Relaxed structures: V3S4

In V3S4, one V atom in 12 was replaced by Sn, W or Bi. All runs used one cell of 28 atoms, in which the atoms and the lattice relaxed.

Sn substituting for V in V3S4 (P63/m), 1 in 12, relaxed in r2SCAN:
28
Lattice="0 0 6.6255 9.0859 -0.1672 0 -4.6878 8.2585 0" pbc="T T T"
S 5.909 0.281 0.828
Sn 3.433 0.882 0.828
S 1.573 2.643 0.828
V 6.294 2.995 0.828
V 3.268 4.246 0.828
S 5.575 5.189 0.828
S -0.03 5.495 0.828
V -1.884 5.079 2.448
S 4.47 2.663 2.513
S -1.187 2.886 2.488
S 2.704 5.733 2.523
V 1.114 4.049 2.587
V 0.627 7.13 2.744
S -1.677 7.611 2.666
S 6.294 0.369 4.141
V 4.052 0.797 4.141
S 1.754 2.442 4.141
V 6.283 2.951 4.141
V 3.32 4.158 4.141
S 5.613 5.143 4.141
S -0.095 5.385 4.141
V 0.627 7.13 5.538
S -1.677 7.611 5.616
V 1.114 4.049 5.695
S 4.47 2.663 5.769
S -1.187 2.886 5.794
V -1.884 5.079 5.834
S 2.704 5.733 5.759

Sn substituting for V in V3S4 (P63/m), 1 in 12, relaxed in PBEsol:
28
Lattice="0 0 6.5588 8.9348 -0.1645 0 -4.6097 8.1322 0" pbc="T T T"
S 5.815 0.298 0.82
Sn 3.297 0.829 0.82
S 1.503 2.628 0.82
V 6.18 2.908 0.82
V 3.27 4.156 0.82
S 5.52 5.104 0.82
S -0.01 5.431 0.82
S 4.395 2.621 2.465
S -1.154 2.837 2.472
V -1.803 5.042 2.466
S 2.681 5.645 2.498
V 1.061 4.009 2.563
V 0.618 6.992 2.675
S -1.674 7.466 2.681
S 6.154 0.372 4.099
V 3.923 0.879 4.099
S 1.74 2.395 4.099
V 6.15 2.876 4.099
V 3.326 4.074 4.099
S 5.512 5.064 4.099
S -0.08 5.312 4.099
V 0.618 6.992 5.524
S -1.674 7.466 5.517
V 1.061 4.009 5.636
S 4.395 2.621 5.734
S -1.154 2.837 5.726
V -1.803 5.042 5.733
S 2.681 5.645 5.701

Sn substituting for V in V3S4 (P63/m), 1 in 12, relaxed in HSE06:
28
Lattice="0 0 6.5152 9.104 -0.1454 0 -4.6787 8.1855 0" pbc="T T T"
S 5.942 0.305 0.814
Sn 3.513 0.906 0.814
S 1.596 2.554 0.814
V 6.338 3.017 0.814
V 3.223 4.21 0.814
S 5.536 5.165 0.814
S -0.016 5.436 0.814
S -1.141 2.846 2.441
V -1.918 4.989 2.364
S 4.497 2.669 2.473
V 1.183 4 2.543
S 2.697 5.722 2.489
S -1.683 7.561 2.605
V 0.623 7.113 2.742
S 6.303 0.42 4.072
V 4.067 0.782 4.072
S 1.786 2.385 4.072
V 6.358 2.978 4.072
V 3.271 4.136 4.072
S 5.62 5.136 4.072
S -0.1 5.332 4.072
V 0.623 7.113 5.402
S -1.683 7.561 5.539
V 1.183 4 5.601
S 4.497 2.669 5.671
S -1.141 2.846 5.703
S 2.697 5.722 5.655
V -1.918 4.989 5.78

W substituting for V in V3S4 (P63/m), 1 in 12, relaxed in r2SCAN:
28
Lattice="0 0 6.4368 9.1194 0.0462 0 -4.5197 7.9361 0" pbc="T T T"
S 6.262 0.448 0.805
W 3.929 0.907 0.805
S 1.841 2.366 0.805
V 6.423 3.041 0.805
V 3.384 4.109 0.805
S 5.671 5.227 0.805
S 0.018 5.3 0.805
S -1.053 2.748 2.416
S 4.594 2.699 2.42
V 1.22 3.89 2.443
V -1.801 4.935 2.405
S 2.74 5.64 2.412
V 0.644 7.089 2.388
S -1.652 7.505 2.442
S 6.197 0.447 4.023
V 3.926 0.9 4.023
S 1.865 2.346 4.023
V 6.429 3.018 4.023
V 3.371 4.107 4.023
S 5.677 5.207 4.023
S 0.018 5.318 4.023
S -1.053 2.748 5.63
S 4.594 2.699 5.626
V 1.22 3.89 5.603
V -1.801 4.935 5.641
S 2.74 5.64 5.634
S -1.652 7.505 5.604
V 0.644 7.089 5.658

W substituting for V in V3S4 (P63/m), 1 in 12, relaxed in PBEsol:
28
Lattice="0 0 6.3695 8.9823 0.0361 0 -4.4599 7.814 0" pbc="T T T"
S 6.183 0.427 0.796
W 3.857 0.92 0.796
S 1.793 2.327 0.796
V 6.291 2.944 0.796
V 3.37 4.028 0.796
S 5.58 5.137 0.796
S 0.015 5.217 0.796
S -1.039 2.705 2.391
S 4.523 2.655 2.402
V 1.152 3.835 2.424
V -1.752 4.894 2.387
S 2.698 5.554 2.388
V 0.644 6.938 2.377
S -1.64 7.376 2.424
S 6.118 0.444 3.981
V 3.855 0.92 3.981
S 1.83 2.298 3.981
V 6.301 2.932 3.981
V 3.356 4.033 3.981
S 5.577 5.124 3.981
S 0.012 5.237 3.981
V 1.152 3.835 5.538
S -1.64 7.376 5.538
S -1.039 2.705 5.571
S 4.523 2.655 5.559
V -1.752 4.894 5.575
S 2.698 5.554 5.574
V 0.644 6.938 5.585

W substituting for V in V3S4 (P63/m), 1 in 12, relaxed in HSE06:
28
Lattice="0 0 6.3473 9.0835 0.0223 0 -4.5226 7.9317 0" pbc="T T T"
S 6.237 0.445 0.793
W 3.925 0.876 0.793
S 1.836 2.325 0.793
V 6.396 3.046 0.793
V 3.312 4.102 0.793
S 5.619 5.203 0.793
S 0.002 5.285 0.793
S -1.039 2.745 2.379
S 4.566 2.691 2.385
V 1.25 3.875 2.387
V -1.822 4.899 2.376
S 2.705 5.647 2.377
V 0.611 7.095 2.36
S -1.667 7.471 2.411
S 6.18 0.447 3.967
V 3.928 0.849 3.967
S 1.86 2.325 3.967
V 6.411 3.027 3.967
V 3.307 4.103 3.967
S 5.619 5.182 3.967
S 0.008 5.294 3.967
S 4.566 2.691 5.549
V 1.25 3.875 5.547
S -1.667 7.471 5.523
S -1.039 2.745 5.555
V -1.822 4.899 5.558
S 2.705 5.647 5.557
V 0.611 7.095 5.574

Bi substituting for V in V3S4 (P63/m), 1 in 12, relaxed in r2SCAN:
28
Lattice="0 0 6.6251 9.1084 -0.2152 0 -4.7423 8.4458 0" pbc="T T T"
S 5.965 0.222 0.828
Bi 3.355 0.866 0.828
S 1.501 2.794 0.828
V 6.27 3.031 0.828
V 3.256 4.336 0.828
S 5.589 5.23 0.828
S -0.057 5.606 0.828
S -1.218 2.969 2.488
V -1.908 5.164 2.486
S 2.702 5.838 2.522
S 4.475 2.717 2.55
V 1.094 4.176 2.6
V 0.607 7.265 2.73
S -1.712 7.66 2.713
S 6.309 0.332 4.141
V 4.072 0.714 4.141
S 1.73 2.55 4.141
V 6.273 3.014 4.141
V 3.297 4.256 4.141
S 5.59 5.197 4.141
S -0.102 5.502 4.141
V 0.607 7.265 5.551
S -1.712 7.66 5.568
S 4.475 2.717 5.731
V 1.094 4.176 5.681
S -1.218 2.969 5.793
V -1.908 5.164 5.796
S 2.702 5.838 5.759

Bi substituting for V in V3S4 (P63/m), 1 in 12, relaxed in PBEsol:
28
Lattice="0 0 6.5549 8.9479 -0.1613 0 -4.6136 8.242 0" pbc="T T T"
S 5.927 0.274 0.819
Bi 3.298 0.811 0.819
S 1.486 2.741 0.819
V 6.185 2.939 0.819
V 3.279 4.236 0.819
S 5.545 5.141 0.819
S -0.017 5.511 0.819
S 4.417 2.688 2.494
S -1.144 2.886 2.473
V -1.801 5.085 2.485
S 2.686 5.733 2.497
V 1.064 4.101 2.576
V 0.613 7.103 2.679
S -1.716 7.492 2.73
S 6.148 0.384 4.097
V 3.915 0.842 4.097
S 1.753 2.471 4.097
V 6.16 2.927 4.097
V 3.319 4.168 4.097
S 5.514 5.109 4.097
S -0.072 5.402 4.097
V 0.613 7.103 5.515
S -1.716 7.492 5.464
V 1.064 4.101 5.618
S 4.417 2.688 5.7
S -1.144 2.886 5.72
V -1.801 5.085 5.709
S 2.686 5.733 5.697
